Relaxed structures: Sr2CuF6

A uniaxial stress strained Sr2CuF6 along [100]. Positive strain is tensile. The atoms and the rest of the lattice relaxed, so that the only stress is the imposed one.

Sr2CuF6 (Cmce), spin-polarized, relaxed in r2SCAN (VASP):
{"group": "Cmce", "cell": {"a": 16.431, "b": 5.721, "c": 5.718}, "sites": [["Cu", "4a", 0, 0, 0], ["F", "8e", 0.25, 0.2437, 0.25], ["F", "16g", 0.0805, 0.1673, 0.8323], ["Sr", "8d", 0.1616, 0, 0.5]]}

Sr2CuF6 (Cmce), -1% uniaxial strain along [100], spin-polarized, relaxed in r2SCAN (VASP):
{"group": "Cmce", "cell": {"a": 16.267, "b": 5.742, "c": 5.738}, "sites": [["Cu", "4a", 0, 0, 0], ["F", "8e", 0.25, 0.2432, 0.25], ["F", "16g", 0.0808, 0.1671, 0.8326], ["Sr", "8d", 0.1617, 0, 0.5]]}

Sr2CuF6 (Cmce), -1% uniaxial strain along [100], spin-polarized, relaxed in PBEsol (GPAW):
{"group": "Cmce", "cell": {"a": 16.186, "b": 5.732, "c": 5.728}, "sites": [["Cu", "4a", 0, 0, 0], ["F", "8e", 0.25, 0.2427, 0.25], ["F", "16g", 0.0817, 0.1677, 0.8318], ["Sr", "8d", 0.162, 0, 0.5]]}

Sr2CuF6 (Cmce), -0.5% uniaxial strain along [100], spin-polarized, relaxed in r2SCAN (VASP):
{"group": "Cmce", "cell": {"a": 16.349, "b": 5.732, "c": 5.728}, "sites": [["Cu", "4a", 0, 0, 0], ["F", "8e", 0.25, 0.2434, 0.25], ["F", "16g", 0.0807, 0.1672, 0.8324], ["Sr", "8d", 0.1616, 0, 0.5]]}

Sr2CuF6 (Cmce), -0.5% uniaxial strain along [100], spin-polarized, relaxed in PBEsol (GPAW):
{"group": "Cmce", "cell": {"a": 16.268, "b": 5.722, "c": 5.718}, "sites": [["Cu", "4a", 0, 0, 0], ["F", "8e", 0.25, 0.2429, 0.25], ["F", "16g", 0.0815, 0.1678, 0.8317], ["Sr", "8d", 0.162, 0, 0.5]]}

Sr2CuF6 (Cmce), +0.5% uniaxial strain along [100], spin-polarized, relaxed in r2SCAN (VASP):
{"group": "Cmce", "cell": {"a": 16.513, "b": 5.711, "c": 5.709}, "sites": [["Cu", "4a", 0, 0, 0], ["F", "8e", 0.25, 0.2439, 0.25], ["F", "16g", 0.0803, 0.1674, 0.8322], ["Sr", "8d", 0.1616, 0, 0.5]]}

Sr2CuF6 (Cmce), +0.5% uniaxial strain along [100], spin-polarized, relaxed in PBEsol (GPAW):
{"group": "Cmce", "cell": {"a": 16.432, "b": 5.703, "c": 5.698}, "sites": [["Cu", "4a", 0, 0, 0], ["F", "8e", 0.25, 0.2435, 0.25], ["F", "16g", 0.0811, 0.168, 0.8316], ["Sr", "8d", 0.1619, 0, 0.5]]}

Sr2CuF6 (Cmce), +1% uniaxial strain along [100], spin-polarized, relaxed in r2SCAN (VASP):
{"group": "Cmce", "cell": {"a": 16.595, "b": 5.701, "c": 5.699}, "sites": [["Cu", "4a", 0, 0, 0], ["F", "8e", 0.25, 0.2441, 0.25], ["F", "16g", 0.0801, 0.1676, 0.8321], ["Sr", "8d", 0.1616, 0, 0.5]]}

Sr2CuF6 (Cmce), +1% uniaxial strain along [100], spin-polarized, relaxed in PBEsol (GPAW):
{"group": "Cmce", "cell": {"a": 16.513, "b": 5.693, "c": 5.689}, "sites": [["Cu", "4a", 0, 0, 0], ["F", "8e", 0.25, 0.2436, 0.25], ["F", "16g", 0.081, 0.1681, 0.8315], ["Sr", "8d", 0.1619, 0, 0.5]]}

Sr2CuF6 (Cmce), +1% uniaxial strain along [100], other dimensions held, spin-polarized, relaxed in r2SCAN (VASP):
{"group": "Cmce", "cell": {"a": 16.595, "b": 5.722, "c": 5.718}, "sites": [["Cu", "4a", 0, 0, 0], ["F", "8e", 0.25, 0.2438, 0.25], ["F", "16g", 0.0802, 0.167, 0.8327], ["Sr", "8d", 0.1616, 0, 0.5]]}

Sr2CuF6 (Cmce), +1% uniaxial strain along [100], other dimensions held, spin-polarized, relaxed in PBEsol (GPAW):
{"group": "Cmce", "cell": {"a": 16.513, "b": 5.712, "c": 5.708}, "sites": [["Cu", "4a", 0, 0, 0], ["F", "8e", 0.25, 0.2435, 0.25], ["F", "16g", 0.0811, 0.1675, 0.832], ["Sr", "8d", 0.1619, 0, 0.5]]}
